Relaxed structures: InAs

Biaxial strain was applied to InAs in the (0001) plane. Positive strain is tensile. The atoms and the rest of the lattice relaxed, so that the only stress is the imposed one.

InAs (P63mc), +2% biaxial strain in the (0001) plane, relaxed in PBEsol (Quantum ESPRESSO):
{"group": "P6_3mc", "cell": {"a": 4.382, "c": 6.978}, "sites": [["As", "2b", "1/3", "2/3", 0.3777], ["In", "2b", "1/3", "2/3", 0.9978]]}

InAs (P63mc), +2% biaxial strain in the (0001) plane, other dimensions held, relaxed in PBEsol (Quantum ESPRESSO):
{"group": "P6_3mc", "cell": {"a": 4.382, "c": 7.058}, "sites": [["As", "2b", "1/3", "2/3", 0.3766], ["In", "2b", "1/3", "2/3", 0.9989]]}
